Relaxed structures: NiAl2

In NiAl2, every Ni atom was replaced by Cu or Ir. Each began in the structure of NiAl2, and the atoms and the lattice relaxed within its symmetry.

NiAl2 (Immm), relaxed in PBEsol (VASP):
{"group": "Immm", "cell": {"a": 3.109, "b": 3.181, "c": 7.974}, "sites": [["Al", "4i", 0, 0, 0.3424], ["Ni", "2a", 0, 0, 0]]}

NiAl2 (Immm), relaxed in LDA (ABINIT):
{"group": "Immm", "cell": {"a": 3.108, "b": 3.114, "c": 7.873}, "sites": [["Al", "4i", 0, 0, 0.3425], ["Ni", "2a", 0, 0, 0]]}

NiAl2 (Immm), relaxed in r2SCAN-L (VASP):
{"group": "Immm", "cell": {"a": 3.113, "b": 3.176, "c": 7.946}, "sites": [["Al", "4i", 0, 0, 0.3415], ["Ni", "2a", 0, 0, 0]]}

CuAl2 (Immm), relaxed in PBEsol (VASP):
{"group": "Immm", "cell": {"a": 2.727, "b": 3.708, "c": 8.484}, "sites": [["Al", "4i", 0, 0, 0.3407], ["Cu", "2a", 0, 0, 0]]}

CuAl2 (Immm), relaxed in LDA (ABINIT):
{"group": "Immm", "cell": {"a": 2.693, "b": 3.66, "c": 8.391}, "sites": [["Al", "4i", 0, 0, 0.3412], ["Cu", "2a", 0, 0, 0]]}

CuAl2 (Immm), relaxed in r2SCAN-L (VASP):
{"group": "Immm", "cell": {"a": 2.726, "b": 3.733, "c": 8.396}, "sites": [["Al", "4i", 0, 0, 0.339], ["Cu", "2a", 0, 0, 0]]}

IrAl2 (Immm), relaxed in LDA (ABINIT):
{"group": "Immm", "cell": {"a": 2.888, "b": 3.575, "c": 7.922}, "sites": [["Al", "4i", 0, 0, 0.3381], ["Ir", "2a", 0, 0, 0]]}

IrAl2 (Immm), relaxed in r2SCAN-L (VASP):
{"group": "Immm", "cell": {"a": 2.922, "b": 3.61, "c": 7.999}, "sites": [["Al", "4i", 0, 0, 0.3376], ["Ir", "2a", 0, 0, 0]]}

IrAl2 (Immm), held on the lattice of NiAl2, relaxed in PBEsol (VASP):
{"group": "Immm", "cell": {"a": 3.109, "b": 3.181, "c": 7.974}, "sites": [["Al", "4i", 0, 0, 0.3375], ["Ir", "2a", 0, 0, 0]]}

IrAl2 (Immm), held on the lattice of NiAl2, relaxed in LDA (ABINIT):
{"group": "Immm", "cell": {"a": 3.108, "b": 3.113, "c": 7.874}, "sites": [["Al", "4i", 0, 0, 0.3373], ["Ir", "2a", 0, 0, 0]]}

IrAl2 (Immm), held on the lattice of NiAl2, relaxed in r2SCAN-L (VASP):
{"group": "Immm", "cell": {"a": 3.113, "b": 3.175, "c": 7.947}, "sites": [["Al", "4i", 0, 0, 0.3367], ["Ir", "2a", 0, 0, 0]]}
